Magnetic moments of EuHo2SSe3 (Pnma)

The starting structure is that of EuHo2Se4 (Pnma), with the Se on one of its sites replaced by S.

VASP relaxed the atoms and the lattice in PBE+U, with PBE PAW potentials (S, Se, Eu, Ho_3), a 520 eV cutoff, Gaussian smearing of 0.05 eV, U = 6 eV on Eu f and 2×6×2 k-points along the computed cell's own vectors. The spins are collinear and spin–orbit coupling is left out, so no moment has an orbital part. An atom's moment is the part within a sphere round it, so the atoms' moments needn't add up to the cell's. In a test, a search of spin orders like the one below ended with antiparallel spins for three in four known antiferromagnets, and with parallel ones for seven in eight ferromagnets.

Computing times, on virtual CPUs of a shared server
Method | k-points | Work | Runs | Total CPU time
PBE+U (VASP) | 2×6×2 | 1 cell of 28 atoms, relaxed | 13 | 69 h
A total includes any relaxation, mostly from another method's geometry, and further runs for band edges, spin states, other properties or references, whose cells and meshes can differ.

The 4f electrons of Ho are frozen in the core, as in Ho³⁺, so no computed moment includes theirs. By Hund's rules the free ion has 10 μB, from spin and orbit together, and a crystal's field can lower that. The PBE+U formation energy is against the pure elements, each relaxed by the same method. It includes the fitted corrections of Wang et al. (2021) that the Materials Project uses: −0.503 eV for each S and −0.472 eV for each Se. In a test on known compounds, such values lay typically 0.05 eV per atom from measured enthalpies, and over 0.18 in one case of ten. It doesn't show whether the crystal is stable against other compounds.

The crystal is orthorhombic, Pnma (No. 62), with a = 12.167 Å, b = 4.090 Å, c = 14.900 Å. These and the sites are of the conventional cell, and the computed one has 28 atoms.

Element | Site | Position | Spin moment in PBE+U, without the 4f electrons of Ho (μB)
S | 4c | 0.2117, 1/4, 0.8254 | −0.01
Se | 4c | 0.1375, 1/4, 0.5267 | −0.01
Se | 4c | 0.0166, 1/4, 0.2834 | −0.01
Se | 4c | 0.0819, 3/4, 0.0817 | −0.01
Eu | 4c | 0.2527, 1/4, 0.1684 | 6.73
Ho | 4c | 0.0823, 3/4, 0.3999 | 0.00
Ho | 4c | 0.4191, 1/4, 0.3918 | 0.00

Property | Method and value
Net spin moment of the 28-atom cell, without the 4f electrons of Ho | PBE+U gives 28.00 μB
Formation energy | PBE+U gives −2.251 eV/atom
Volume | PBE+U gives 26.48 Å³ per atom

In PBE+U the state given has parallel spins, and a gap at the computed k-points. Its spins started with sizes of 7 μB on Eu. The crystal was first relaxed from a start with parallel spins, and two other patterns of signs were then tried at that geometry. The first state is the one given. The nearest other had antiparallel spins that cancel, and lay within 1 meV per atom of Eu of it, above or below. So small a difference leaves the true order open. The relaxation kept the symmetry of the atoms and their starting spins. Any distortions of under 0.02 Å were then averaged out.